Relaxed structures: MoP

The amount of S in MoP was varied, by putting it in place of one P atom in cells of 32 and 8 atoms. In each cell the atoms and the lattice relaxed.

MoP (P63/mmc), relaxed in SCAN (VASP):
{"group": "P6_3/mmc", "cell": {"a": 3.222, "c": 12.728}, "sites": [["Mo", "2a", 0, 0, 0], ["Mo", "2b", 0, 0, 0.25], ["P", "4f", "1/3", "2/3", 0.1261]]}

S substituting for P in MoP (P63/mmc), 6.25% S, relaxed in PBEsol (VASP):
{"group": "P3m1", "cell": {"a": 6.415, "c": 12.709}, "sites": [["Mo", "1b", "1/3", "2/3", 0.0001], ["Mo", "1b", "1/3", "2/3", 0.2499], ["Mo", "1b", "1/3", "2/3", 0.4999], ["Mo", "1b", "1/3", "2/3", 0.7499], ["Mo", "3d", 0.3329, 0.1665, 0.0003], ["Mo", "3d", 0.3333, 0.1666, 0.7498], ["Mo", "3d", 0.3336, 0.1668, 0.2504], ["Mo", "3d", 0.3347, 0.1674, 0.4997], ["P", "1a", 0, 0, 0.1257], ["P", "1c", "2/3", "1/3", 0.6254], ["P", "1c", "2/3", "1/3", 0.874], ["P", "3d", 0.0008, 0.5004, 0.3741], ["P", "3d", 0.1666, 0.3333, 0.626], ["P", "3d", 0.1668, 0.3336, 0.874], ["P", "3d", 0.5001, 0.0003, 0.1261], ["S", "1a", 0, 0, 0.3737]]}

S substituting for P in MoP (P63/mmc), 25% S, relaxed in PBEsol (VASP):
8
Lattice="3.2076 0 0 -1.6038 2.7778 0 0 0 12.7083" pbc="T T T"
Mo 0 0 0.007
P 0 1.852 1.602
Mo 0 0 3.181
S 0 1.852 4.749
Mo 0 0 6.354
P 1.604 0.926 7.952
Mo 0 0 9.528
P 1.604 0.926 11.106

S substituting for P in MoP (P63/mmc), 25% S, relaxed in LDA (GPAW):
8
Lattice="3.1909 0 0 -1.5954 2.7634 0 0 0 12.6183" pbc="T T T"
Mo 0 0 0.007
P 0 1.842 1.59
Mo 0 0 3.163
S 0 1.842 4.718
Mo 0 0 6.304
P 1.595 0.921 7.895
Mo 0 0 9.459
P 1.595 0.921 11.028

S substituting for P in MoP (P63/mmc), 25% S, relaxed in SCAN (VASP):
8
Lattice="3.2269 0 0 -1.6135 2.7946 0 0 0 12.7249" pbc="T T T"
Mo 0 0 0.013
P 0 1.863 1.602
Mo 0 0 3.17
S 0 1.863 4.749
Mo 0 0 6.38
P 1.613 0.932 7.963
Mo 0 0 9.541
P 1.613 0.932 11.119
